Relaxed structures: LaBiAl2O6

In LaBiAl2O6, every Bi atom was replaced by Sc, Fe or Lu. Each began in the structure of LaBiAl2O6, and the atoms and the lattice relaxed within its symmetry.

LaLuAl2O6 (Fm-3m), held on the lattice of LaBiAl2O6, relaxed in PBEsol (VASP):
{"group": "Fm-3m", "cell": {"a": 7.526}, "sites": [["Al", "8c", 0.25, 0.25, 0.25], ["La", "4a", 0, 0, 0], ["Lu", "4b", 0, 0, 0.5], ["O", "24d", 0, 0.25, 0.25]]}
